Computed properties of Na2HgSnSSe3 (Cm)

Na2HgSnSSe3 was built from Ag2HgSnSSe3 (Cm) by replacing Ag by Na.

How was it computed?
Structure relaxed by PBEsol in the program GPAW. Also run on that structure: the hybrid HSE06 (VASP). Relaxed separately: the machine-learned potential PET-OMAD-S.

Computing times, on virtual CPUs of a shared Intel Xeon server
Method | k-points | One run
PBEsol (GPAW) | 5×5×5 | 3.4 min on 2 CPUs
r2SCAN (VASP) | 5×5×5 | not given
LMBJ (VASP) | 5×5×5 | not given
PBEsol0 (VASP) | 3×3×3 | not given
HSE06 (VASP) | 3×3×3 | not given
PET-OMAD-S | n/a | under 1 s on 1 CPU
One run is the wall time to compute the 8-atom cell from scratch, at fixed geometry with those k-points, plus any analysis of its bands, orbitals and charges, which differs between methods. Semilocal runs correct the energies, forces and stresses of HSE06 (VASP) for a coarse k-mesh, and a single run's time leaves them out.

The cell's proportions changed by 37% as it relaxed. Spin-orbit coupling is left out of the properties listed below, though the crystal holds Hg. The formation energy's elemental references include the S8 molecule. The HSE06 k-mesh is coarse, which can put its gap about 0.1 eV off.

What does the calculation predict?
Property | Method and value
Band gap (eV) | PBEsol gives 0.32, HSE06 gives 1.35
Formation energy (eV/atom) | PBEsol gives −0.614, PET-OMAD-S gives −0.605
Volume per atom (Å³) | PBEsol gives 26.68, PET-OMAD-S gives 26.71
Bulk modulus (GPa) | PET-OMAD-S gives 26

In PBEsol the gap is indirect; the valence edge is mainly Se p. The hybrid PBEsol0 in the program VASP disagrees on the band gap, giving 1.87 eV.

What is known of its stability?
At 0 K, PET-OMAD-S finds no imaginary vibration in a supercell of 64 atoms.

Where are the atoms?
data_Na2HgSnSSe3
_symmetry_space_group_name_H-M 'Cm'
_symmetry_Int_Tables_number 8
_cell_length_a 7.852
_cell_length_b 8.261
_cell_length_c 6.94
_cell_angle_alpha 90
_cell_angle_beta 108.52
_cell_angle_gamma 90
loop_
_atom_site_label
_atom_site_fract_x
_atom_site_fract_y
_atom_site_fract_z
S1 0.1875 0 0.2369
Se1 0.7137 0 0.2143
Se2 0.0852 0.2434 0.7141
Na1 0.425 0.2563 0.0411
Sn1 0.0277 0 0.4843
Hg1 0.5194 0 0.4762